Relaxed structures: SrCuO2

In SrCuO2, every Sr atom was replaced by Ca or Ba. Each began in the structure of SrCuO2, and the atoms and the lattice relaxed within its symmetry.

CaCuO2 (Cmcm), relaxed in PBEsol (Quantum ESPRESSO):
{"group": "Cmcm", "cell": {"a": 3.29, "b": 15.628, "c": 3.831}, "sites": [["Ca", "4c", 0, 0.3288, 0.25], ["Cu", "4c", 0, 0.0634, 0.25], ["O", "4c", 0, 0.0587, 0.75], ["O", "4c", 0, 0.1838, 0.25]]}

BaCuO2 (Cmcm), relaxed in PBEsol (Quantum ESPRESSO):
{"group": "Cmcm", "cell": {"a": 3.942, "b": 16.378, "c": 4.023}, "sites": [["Ba", "4c", 0, 0.3362, 0.25], ["Cu", "4c", 0, 0.0616, 0.25], ["O", "4c", 0, 0.0522, 0.75], ["O", "4c", 0, 0.1759, 0.25]]}

CaCuO2 (Cmcm), held on the lattice of SrCuO2, relaxed in PBEsol (Quantum ESPRESSO):
{"group": "Cmcm", "cell": {"a": 3.567, "b": 16.045, "c": 3.917}, "sites": [["Ca", "4c", 0, 0.3294, 0.25], ["Cu", "4c", 0, 0.0633, 0.25], ["O", "4c", 0, 0.0578, 0.75], ["O", "4c", 0, 0.1828, 0.25]]}
